Computed properties of Pd2Pt2NiCu3 (P4mm)

This crystal was built from Pd4NiCu3 (P4/mmm) by making a 1 + 1 superlattice of Pd and Pt (001) planes.

The geometry is from PBEsol (VASP, 500 eV cutoff) under symmetry constraints. Single-point runs followed with the hybrid HSE06 (our DFT code).

Computing times, on virtual CPUs of a shared AMD EPYC server
Method | k-points | One run
PBEsol (VASP) | 10×10×7 | not given
mBEEF (VASP) | 10×10×7 | not given
r2SCAN (our DFT code) | 10×10×7 | 2.3 min on 1 CPU
HSE06 (our DFT code) | 10×10×7 | 3.8 min on 16 CPUs
PBEsol+DMFT (w2dynamics) | 10×10×6 | not given
One run is the wall time to compute the 8-atom cell from scratch, at fixed geometry with those k-points, plus any analysis of its bands, orbitals and charges, which differs between methods. DMFT's k-points and times are for primitive cells, which can have fewer atoms, and one run covers its bands and all the iterations of its loop.

The cell's proportions changed by 24% as it relaxed. The anisotropy is the energy with the spins across an axis, as a mean over such directions, less that with them along it. Here that axis is the crystal's main axis of symmetry. It is the spin-orbit part alone, with no dipolar or shape energy, for a perfectly ordered crystal at 0 K, from the magnetic force theorem on a finer k-mesh than the one listed (in the first method, 17×17×9). In tests on 17 metals, PBEsol gave the measured sign for 16, but came within a factor of two for only 10. HSE06 tends to make a metal's bands too wide and its moments too large, so a GGA is often nearer to measurement. The spins were started parallel, and another order may lie lower. The k-mesh alone can make changes of about 3% in the density of states, so its trend here is hardly resolved.

The crystal is tetragonal (P4mm). Its primitive cell in extended XYZ format, in Å:
8
Lattice="3.8524 0 0 0 3.8524 0 0 0 7.0345" pbc="T T T"
Ni 0 0 0.007
Cu 0 0 3.521
Cu 1.926 1.926 7.021
Cu 1.926 1.926 3.526
Pt 0 1.926 1.739
Pt 1.926 0 1.739
Pd 0 1.926 5.292
Pd 1.926 0 5.292

Method | Formation energy (eV/atom) | Spin moment per atom (μB) | Volume per atom (Å³) | Magnetocrystalline anisotropy (positive for an easy axis), in meV/atom
PBEsol | −0.084 | 0.18 | 13.05 | −0.085
HSE06 | n/a | 0.20 | n/a | n/a

It has no band gap in PBEsol, and the states at the Fermi level are mainly Ni d, Pt d and Pd d. It has none in HSE06 either. Dynamical mean-field theory (PBEsol+DMFT in w2dynamics; U = 8.5 eV and J = 0.93 eV on Ni d; U = 5.1 eV and J = 0.7 eV on Pd d) describes the paramagnet at 600 K. Such results depend on U and J. The paramagnet is a Fermi liquid. It has a mass enhancement of 1.5 and no large unscreened d moment.

At 0 K, PBEsol in our DFT code finds no imaginary vibration at the zone centre.